Relaxed structures: WRu3CoSi5

In WRu3CoSi5, one Ru atom in 12 (next to 1 Co, 4 Ru, 8 Si and 1 W) was replaced by Mn, Fe or Cu. All runs used one cell of 40 atoms, in which the atoms and the lattice relaxed.

Mn substituting for Ru (next to 1 Co, 4 Ru, 8 Si and 1 W) in WRu3CoSi5 (P4mm), 1 in 12, relaxed in r2SCAN:
{"group": "I4mm", "cell": {"a": 5.803, "c": 29.02}, "sites": [["Co", "2a", 0, 0, 0.4006], ["Co", "2a", 0, 0, 0.9006], ["Co", "4b", 0, 0.5, 0.4009], ["Mn", "2a", 0, 0, 0.3071], ["Ru", "2a", 0, 0, 0.0957], ["Ru", "2a", 0, 0, 0.4949], ["Ru", "2a", 0, 0, 0.5958], ["Ru", "2a", 0, 0, 0.8073], ["Ru", "2a", 0, 0, 0.9949], ["Ru", "4b", 0, 0.5, 0.0958], ["Ru", "4b", 0, 0.5, 0.3068], ["Ru", "4b", 0, 0.5, 0.495], ["Si", "8c", 0.2404, 0.2404, 0.2579], ["Si", "8c", 0.2444, 0.2444, 0.3553], ["Si", "8c", 0.2472, 0.2472, 0.6464], ["Si", "8c", 0.2492, 0.2492, 0.9445], ["Si", "8c", 0.2492, 0.2492, 0.0456], ["W", "2a", 0, 0, 0.1995], ["W", "2a", 0, 0, 0.7047], ["W", "4b", 0, 0.5, 0.2015]]}

Mn substituting for Ru (next to 1 Co, 4 Ru, 8 Si and 1 W) in WRu3CoSi5 (P4mm), 1 in 12, relaxed in PBEsol:
{"group": "I4mm", "cell": {"a": 5.801, "c": 28.98}, "sites": [["Co", "2a", 0, 0, 0.4007], ["Co", "2a", 0, 0, 0.9006], ["Co", "4b", 0, 0.5, 0.4009], ["Mn", "2a", 0, 0, 0.3067], ["Ru", "2a", 0, 0, 0.096], ["Ru", "2a", 0, 0, 0.4951], ["Ru", "2a", 0, 0, 0.5959], ["Ru", "2a", 0, 0, 0.8069], ["Ru", "2a", 0, 0, 0.9951], ["Ru", "4b", 0, 0.5, 0.096], ["Ru", "4b", 0, 0.5, 0.3066], ["Ru", "4b", 0, 0.5, 0.4952], ["Si", "8c", 0.2416, 0.2416, 0.2576], ["Si", "8c", 0.2446, 0.2446, 0.3551], ["Si", "8c", 0.2475, 0.2475, 0.6465], ["Si", "8c", 0.2492, 0.2492, 0.9448], ["Si", "8c", 0.2493, 0.2493, 0.0457], ["W", "2a", 0, 0, 0.1998], ["W", "2a", 0, 0, 0.7043], ["W", "4b", 0, 0.5, 0.2014]]}

Fe substituting for Ru (next to 1 Co, 4 Ru, 8 Si and 1 W) in WRu3CoSi5 (P4mm), 1 in 12, relaxed in r2SCAN:
{"group": "I4mm", "cell": {"a": 5.803, "c": 28.995}, "sites": [["Co", "2a", 0, 0, 0.3997], ["Co", "2a", 0, 0, 0.9009], ["Co", "4b", 0, 0.5, 0.4007], ["Fe", "2a", 0, 0, 0.3072], ["Ru", "2a", 0, 0, 0.0959], ["Ru", "2a", 0, 0, 0.4945], ["Ru", "2a", 0, 0, 0.5958], ["Ru", "2a", 0, 0, 0.8072], ["Ru", "2a", 0, 0, 0.995], ["Ru", "4b", 0, 0.5, 0.0958], ["Ru", "4b", 0, 0.5, 0.3069], ["Ru", "4b", 0, 0.5, 0.4949], ["Si", "8c", 0.2425, 0.2425, 0.2573], ["Si", "8c", 0.2456, 0.2456, 0.3558], ["Si", "8c", 0.2488, 0.2488, 0.6466], ["Si", "8c", 0.2491, 0.2491, 0.9446], ["Si", "8c", 0.2495, 0.2495, 0.0457], ["W", "2a", 0, 0, 0.2001], ["W", "2a", 0, 0, 0.7033], ["W", "4b", 0, 0.5, 0.202]]}

Fe substituting for Ru (next to 1 Co, 4 Ru, 8 Si and 1 W) in WRu3CoSi5 (P4mm), 1 in 12, relaxed in PBEsol:
{"group": "I4mm", "cell": {"a": 5.8, "c": 28.964}, "sites": [["Co", "2a", 0, 0, 0.3999], ["Co", "2a", 0, 0, 0.9009], ["Co", "4b", 0, 0.5, 0.4007], ["Fe", "2a", 0, 0, 0.3069], ["Ru", "2a", 0, 0, 0.0961], ["Ru", "2a", 0, 0, 0.4948], ["Ru", "2a", 0, 0, 0.596], ["Ru", "2a", 0, 0, 0.8069], ["Ru", "2a", 0, 0, 0.9952], ["Ru", "4b", 0, 0.5, 0.096], ["Ru", "4b", 0, 0.5, 0.3066], ["Ru", "4b", 0, 0.5, 0.4951], ["Si", "8c", 0.2434, 0.2434, 0.2571], ["Si", "8c", 0.2455, 0.2455, 0.3555], ["Si", "8c", 0.2487, 0.2487, 0.6467], ["Si", "8c", 0.2491, 0.2491, 0.9449], ["Si", "8c", 0.2496, 0.2496, 0.0458], ["W", "2a", 0, 0, 0.2002], ["W", "2a", 0, 0, 0.703], ["W", "4b", 0, 0.5, 0.2019]]}

Cu substituting for Ru (next to 1 Co, 4 Ru, 8 Si and 1 W) in WRu3CoSi5 (P4mm), 1 in 12, relaxed in r2SCAN:
{"group": "I4mm", "cell": {"a": 5.832, "c": 28.97}, "sites": [["Co", "2a", 0, 0, 0.3987], ["Co", "2a", 0, 0, 0.9016], ["Co", "4b", 0, 0.5, 0.4009], ["Cu", "2a", 0, 0, 0.306], ["Ru", "2a", 0, 0, 0.0963], ["Ru", "2a", 0, 0, 0.4945], ["Ru", "2a", 0, 0, 0.5955], ["Ru", "2a", 0, 0, 0.8073], ["Ru", "2a", 0, 0, 0.9957], ["Ru", "4b", 0, 0.5, 0.0956], ["Ru", "4b", 0, 0.5, 0.3069], ["Ru", "4b", 0, 0.5, 0.4951], ["Si", "8c", 0.2449, 0.2449, 0.7549], ["Si", "8c", 0.2488, 0.2488, 0.8574], ["Si", "8c", 0.2494, 0.2494, 0.6469], ["Si", "8c", 0.2499, 0.2499, 0.9454], ["Si", "8c", 0.25, 0.25, 0.0461], ["W", "2a", 0, 0, 0.2], ["W", "2a", 0, 0, 0.6996], ["W", "4b", 0, 0.5, 0.2026]]}

Cu substituting for Ru (next to 1 Co, 4 Ru, 8 Si and 1 W) in WRu3CoSi5 (P4mm), 1 in 12, relaxed in PBEsol:
{"group": "I4mm", "cell": {"a": 5.826, "c": 28.962}, "sites": [["Co", "2a", 0, 0, 0.3989], ["Co", "2a", 0, 0, 0.9017], ["Co", "4b", 0, 0.5, 0.4009], ["Cu", "2a", 0, 0, 0.3058], ["Ru", "2a", 0, 0, 0.0964], ["Ru", "2a", 0, 0, 0.4947], ["Ru", "2a", 0, 0, 0.5957], ["Ru", "2a", 0, 0, 0.8069], ["Ru", "2a", 0, 0, 0.9958], ["Ru", "4b", 0, 0.5, 0.0957], ["Ru", "4b", 0, 0.5, 0.3066], ["Ru", "4b", 0, 0.5, 0.4952], ["Si", "8c", 0.2459, 0.2459, 0.7548], ["Si", "8c", 0.2488, 0.2488, 0.8571], ["Si", "8c", 0.2494, 0.2494, 0.6469], ["Si", "8c", 0.2498, 0.2498, 0.9457], ["Si", "8c", 0.2499, 0.2499, 0.0462], ["W", "2a", 0, 0, 0.1998], ["W", "2a", 0, 0, 0.6997], ["W", "4b", 0, 0.5, 0.2025]]}
